Relaxed structures: In2GaAl2N5

In In2GaAl2N5, every Ga atom was replaced by Sc or As. Each began in the structure of In2GaAl2N5, and the atoms and the lattice relaxed within its symmetry.

In2ScAl2N5 (R3m), relaxed in PBEsol (VASP):
{"group": "R3m", "cell": {"a": 3.325, "c": 41.293}, "sites": [["Al", "3a", 0, 0, 0.1986], ["Al", "3a", 0, 0, 0.3998], ["In", "3a", 0, 0, 0.5978], ["In", "3a", 0, 0, 0.7993], ["N", "3a", 0, 0, 0.1535], ["N", "3a", 0, 0, 0.3542], ["N", "3a", 0, 0, 0.545], ["N", "3a", 0, 0, 0.7467], ["N", "3a", 0, 0, 0.9525], ["Sc", "3a", 0, 0, 0.0027]]}

In2ScAl2N5 (R3m), held on the lattice of In2GaAl2N5, relaxed in PBEsol (VASP):
{"group": "R3m", "cell": {"a": 3.277, "c": 40.593}, "sites": [["Al", "3a", 0, 0, 0.1987], ["Al", "3a", 0, 0, 0.3999], ["In", "3a", 0, 0, 0.5977], ["In", "3a", 0, 0, 0.7992], ["N", "3a", 0, 0, 0.1535], ["N", "3a", 0, 0, 0.3543], ["N", "3a", 0, 0, 0.5449], ["N", "3a", 0, 0, 0.7466], ["N", "3a", 0, 0, 0.9525], ["Sc", "3a", 0, 0, 0.0027]]}
